TiCo3Al2 (Pmma)

The starting structure is that of CoAl (Pm-3m), with 1/3 of the Al replaced by Ti in one ordered arrangement.

Method
PBE: plane-wave DFT, gave the structure
MACE-MPA-0: machine-learned potential, relaxed for itself
r2SCAN: meta-GGA DFT, at the PBE geometry

Computing times, on virtual CPUs of a shared Intel Xeon (Granite Rapids) server
Method | k-points | One run
PBE | 6×11×4 | 1.7 min on 8 CPUs
r2SCAN | 6×11×4 | 2.2 min on 6 CPUs
MACE-MPA-0 | n/a | under 1 s on 1 CPU
One run is the wall time to compute the 12-atom cell from scratch, at fixed geometry with those k-points, plus any analysis of its bands, orbitals and charges, which differs between methods.

The density of states is a broadened average over interpolated bands, and can be 20% or more from the value at the Fermi level itself. Bulk TiCo3Al2 was computed with parallel spins. At its relaxed geometry under PBE, the lower of two antiparallel starts ends within 15 meV per magnetic atom, so the true order is left open.

Structure
The crystal is orthorhombic (Pmma). Its primitive cell in extended XYZ format, in Å:
12
Lattice="5.7872 0 0 0 2.917 0 0 0 8.6462" pbc="T T T"
Al 1.447 0 7.189
Al 4.34 0 1.457
Al 4.34 0 4.318
Al 1.447 0 4.329
Ti 4.34 0 7.179
Ti 1.447 0 1.467
Co 2.894 1.459 0
Co 0 1.459 0
Co 2.879 1.459 2.884
Co 0.014 1.459 2.884
Co 2.908 1.459 5.762
Co 5.773 1.459 5.762

Stability
At 0 K, MACE-MPA-0 finds no imaginary vibration in a supercell of 24 atoms.

Properties
Property | PBE | MACE-MPA-0 | r2SCAN
Formation energy (eV/atom) | −0.567 | −0.566 | n/a
Spin moment per atom (μB) | 0.16 | n/a | 0.21
Volume per atom (Å³) | 12.16 | 12.13 | n/a
Bulk modulus (GPa) | n/a | 184 | n/a
Density of states within 0.4 eV of E_F (states/eV per atom) | 0.51 | n/a | 0.34

It has no band gap in PBE, and the states at the Fermi level are mainly Co d. The force field EAM has no result, as it relaxes the crystal to another structure.